HfZr3Au4Al4 (Imm2)

This crystal was derived from ZrAuGa (P-6m2) by replacing Ga by Al, then replacing 25% of the Zr by Hf in an ordered pattern.

How was it computed?
We optimised the atoms and lattice with plane-wave r2SCAN, keeping the symmetry. For comparison we relaxed it with the hybrid HSE06, PBEsol and the machine-learned potential MACE-MPA-0.

Computing times, on virtual CPUs of a shared AMD EPYC server
Method | k-points | One run
r2SCAN | 7×7×7 | 2.9 min on 1 CPU
PBEsol | 7×7×7 | 1.9 min on 1 CPU
r2SCAN+D3(BJ) | 7×7×7 | 2.1 min on 1 CPU
HSE06 | 7×7×7 | 58 s on 16 CPUs
MACE-MPA-0 | n/a | under 1 s on 1 CPU
One run is the wall time to compute the 12-atom cell from scratch, at fixed geometry with those k-points, plus any analysis of its bands, orbitals and charges, which differs between methods.

HSE06 tends to make a metal's bands too wide and its moments too large, so a GGA is often nearer to measurement. The density of states is a broadened average over interpolated bands, and can be 20% or more from the value at the Fermi level itself.

Where are the atoms?
The crystal is orthorhombic (Imm2). Its primitive cell in extended XYZ format, in Å:
12
Lattice="-4.346 0 0 0 7.5223 0 2.173 -3.7612 -6.8174" pbc="T T T"
Al 0 -2.506 -4.917
Al -2.173 1.253 -4.93
Al 0 5.014 -1.887
Al -2.173 1.255 -1.9
Hf 0 7.519 0
Zr -2.173 3.764 0
Zr -2.173 3.761 -3.411
Zr 0 0 -3.407
Au -2.173 -1.267 -5.353
Au 0 2.52 -5.359
Au -2.173 6.281 -1.458
Au 0 2.494 -1.464

What is known of its stability?
At 0 K, r2SCAN finds no imaginary vibration at the zone centre.

What does the calculation predict?
Property | r2SCAN | HSE06 | PBEsol | MACE-MPA-0
Formation energy (eV/atom) | −0.675 | −0.677 | −0.643 | −0.595
Volume per atom (Å³) | 18.57 | 18.52 | 18.01 | 18.57
Bulk modulus (GPa) | n/a | n/a | 114 | 121
Density of states within 0.4 eV of E_F (states/eV per atom) | 0.33 | 0.24 | 0.57 | n/a
Shear modulus (GPa) | n/a | n/a | 44 | 56
Debye temperature from elasticity (K) | n/a | n/a | 263 | 296

It has no band gap in r2SCAN. It has none in HSE06 either.